Trigonal TiTa5Ge3 from first principles

TiTa5Ge3 was built from TiNb5C3 (R3; itself made from Nb2C by substitution) by replacing C by Ge, then replacing Nb by Ta.

Method
The geometry is from PBEsol (our DFT code, 420 eV cutoff) under symmetry constraints. Values from the hybrid HSE06 (our DFT code), the machine-learned potential PET-OMat-S and r2SCAN (our DFT code) follow a separate relaxation.

Computing times, on virtual CPUs of a shared AMD EPYC server
Method | k-points | One run
PBEsol (our DFT code) | 7×7×7 | 77 s on 1 CPU
r2SCAN (our DFT code) | 7×7×7 | 72 s on 1 CPU
MS1 (VASP) | 7×7×7 | not given
HSE06 (our DFT code) | 7×7×7 | 99 s on 8 CPUs
PET-OMat-S | n/a | under 1 s on 1 CPU
One run is the wall time to compute the 9-atom cell from scratch, at fixed geometry with those k-points, plus any analysis of its bands, orbitals and charges, which differs between methods.

HSE06 tends to make a metal's bands too wide and its moments too large, so a GGA is often nearer to measurement. The density of states is a broadened average over interpolated bands, and can be 20% or more from the value at the Fermi level itself.

Structure
The crystal is trigonal, R3 (No. 146, hexagonal axes), with a = 5.635 Å, c = 17.202 Å. Its sites are Ge 9b (0.3354, 0.0034, 0.3331); Ti 3a (0, 0, 0.8944); Ta 3a (0, 0, 0.5601), 9b (0.6655, 0.0001, 0.1069), 3a (0, 0, 0.2256).

Stability
At 0 K, PBEsol finds it unstable against strain.

Properties
Formation energy (eV/atom): PBEsol gives 0.007, HSE06 gives −0.014, PET-OMat-S gives 0.041, r2SCAN gives 0.026
Volume per atom (Å³): PBEsol gives 17.52, HSE06 gives 17.87, PET-OMat-S gives 18.18, r2SCAN gives 17.93
Density of states within 0.4 eV of E_F (states/eV per atom): PBEsol gives 0.55, HSE06 gives 0.37, r2SCAN gives 0.46

It has no band gap in PBEsol. It has none in HSE06 either.